Relaxed structures: Ca3Zn2Ga

Films of Ca3Zn2Ga with (110) faces were cut to different thicknesses. Each has the bulk's composition, and bare surfaces. The in-plane lattice was held at the bulk's, and all atoms relaxed.

Ca3Zn2Ga (P4/mmm), relaxed in PBEsol (GPAW):
{"group": "P4/mmm", "cell": {"a": 3.588, "c": 11.004}, "sites": [["Ca", "1a", 0, 0, 0], ["Ca", "2g", 0, 0, 0.3324], ["Ga", "1d", 0.5, 0.5, 0.5], ["Zn", "2h", 0.5, 0.5, 0.1685]]}

The (110) surface of Ca3Zn2Ga (P4/mmm), 5.1 Å film, relaxed in r2SCAN (VASP):
12
Lattice="11.1086 0 0 0 5.1338 0 0 0 15.5401" pbc="T T F"
Ca 0 2.567 6.348
Ca 3.717 2.567 6.303
Ca 7.392 2.567 6.303
Ga 5.554 0 6.78
Zn 1.883 0 6.897
Zn 9.226 0 6.897
Zn 1.883 2.567 8.643
Zn 9.226 2.567 8.643
Ga 5.554 2.567 8.76
Ca 0 0 9.192
Ca 3.717 0 9.238
Ca 7.392 0 9.238

The (110) surface of Ca3Zn2Ga (P4/mmm), 5.1 Å film, relaxed in PBEsol (GPAW):
12
Lattice="11.0036 0 0 0 5.0749 0 0 0 15.5401" pbc="T T F"
Ca 3.689 2.537 6.274
Ca 7.314 2.537 6.274
Ca 0 2.537 6.365
Ga 5.502 0 6.809
Zn 1.901 0 6.936
Zn 9.103 0 6.936
Zn 1.901 2.537 8.605
Zn 9.103 2.537 8.605
Ga 5.502 2.537 8.731
Ca 0 0 9.175
Ca 3.689 0 9.266
Ca 7.314 0 9.266

The (110) surface of Ca3Zn2Ga (P4/mmm), 7.6 Å film, relaxed in r2SCAN (VASP):
18
Lattice="11.1086 0 0 0 5.1338 0 0 0 18.0801" pbc="T T F"
Ca 3.763 2.567 6.378
Ca 7.345 2.567 6.378
Ga 5.554 0 6.483
Ca 0 2.567 6.466
Zn 1.904 0 6.662
Zn 9.204 0 6.662
Ca 0 0 9.04
Ca 3.758 0 9.04
Ca 7.351 0 9.04
Zn 1.902 2.567 9.04
Ga 5.554 2.567 9.04
Zn 9.207 2.567 9.04
Zn 1.904 0 11.418
Zn 9.204 0 11.418
Ga 5.554 0 11.597
Ca 0 2.567 11.615
Ca 3.763 2.567 11.702
Ca 7.345 2.567 11.702

The (110) surface of Ca3Zn2Ga (P4/mmm), 7.6 Å film, relaxed in PBEsol (GPAW):
18
Lattice="11.0036 0 0 0 5.0749 0 0 0 18.0801" pbc="T T F"
Ca 3.712 2.537 6.393
Ca 7.291 2.537 6.393
Ga 5.502 0 6.533
Ca 0 2.537 6.474
Zn 1.88 0 6.695
Zn 9.124 0 6.695
Ca 0 0 9.04
Ca 3.708 0 9.04
Ca 7.295 0 9.04
Zn 1.886 2.537 9.04
Ga 5.502 2.537 9.04
Zn 9.117 2.537 9.04
Zn 1.88 0 11.385
Zn 9.124 0 11.385
Ga 5.502 0 11.547
Ca 0 2.537 11.606
Ca 3.712 2.537 11.687
Ca 7.291 2.537 11.687

The (110) surface of Ca3Zn2Ga (P4/mmm), 10.2 Å film, relaxed in r2SCAN (VASP):
24
Lattice="11.1086 0 0 0 5.1338 0 0 0 20.6202" pbc="T T F"
Ca 0 2.567 6.288
Ca 3.7 2.567 6.316
Ca 7.409 2.567 6.316
Ga 5.554 0 6.668
Zn 1.871 0 6.751
Zn 9.237 0 6.751
Zn 1.822 2.567 8.721
Zn 9.286 2.567 8.721
Ga 5.554 2.567 8.772
Ca 0 0 9.099
Ca 3.685 0 9.13
Ca 7.423 0 9.13
Ca 0 2.567 11.521
Ca 3.685 2.567 11.49
Ca 7.423 2.567 11.49
Ga 5.554 0 11.848
Zn 1.822 0 11.899
Zn 9.286 0 11.899
Zn 1.871 2.567 13.869
Zn 9.237 2.567 13.869
Ga 5.554 2.567 13.952
Ca 0 0 14.332
Ca 3.7 0 14.304
Ca 7.409 0 14.304

The (110) surface of Ca3Zn2Ga (P4/mmm), 10.2 Å film, relaxed in PBEsol (GPAW):
24
Lattice="11.0036 0 0 0 5.0749 0 0 0 20.6202" pbc="T T F"
Ca 0 2.537 6.342
Ca 3.664 2.537 6.34
Ca 7.34 2.537 6.34
Ga 5.502 0 6.706
Zn 1.862 0 6.8
Zn 9.141 0 6.8
Zn 1.828 2.537 8.744
Zn 9.176 2.537 8.744
Ga 5.502 2.537 8.787
Ca 0 0 9.119
Ca 3.655 0 9.147
Ca 7.348 0 9.147
Ca 0 2.537 11.502
Ca 3.655 2.537 11.473
Ca 7.348 2.537 11.473
Ga 5.502 0 11.833
Zn 1.828 0 11.876
Zn 9.176 0 11.876
Zn 1.862 2.537 13.82
Zn 9.141 2.537 13.82
Ga 5.502 2.537 13.914
Ca 0 0 14.278
Ca 3.664 0 14.281
Ca 7.34 0 14.281
